Relaxed structures: SnGe

The crystal structure of SnGe was changed from P2 to zinc blende or wurtzite. The composition was held, and the atoms and the lattice relaxed within each structure's symmetry.

SnGe (P2), unstable to distortion according to a learned potential, relaxed in PBE (GPAW):
{"group": "P2", "cell": {"a": 3.108, "b": 15.754, "c": 4.169, "beta": 111.38}, "sites": [["Ge", "1a", 0, 0.4938, 0], ["Ge", "1a", 0, 0.9957, 0], ["Ge", "1b", 0, 0.3893, 0.5], ["Ge", "1c", 0.5, 0.7472, 0], ["Sn", "1b", 0, 0.8709, 0.5], ["Sn", "1c", 0.5, 0.264, 0], ["Sn", "1d", 0.5, 0.1167, 0.5], ["Sn", "1d", 0.5, 0.6225, 0.5]]}
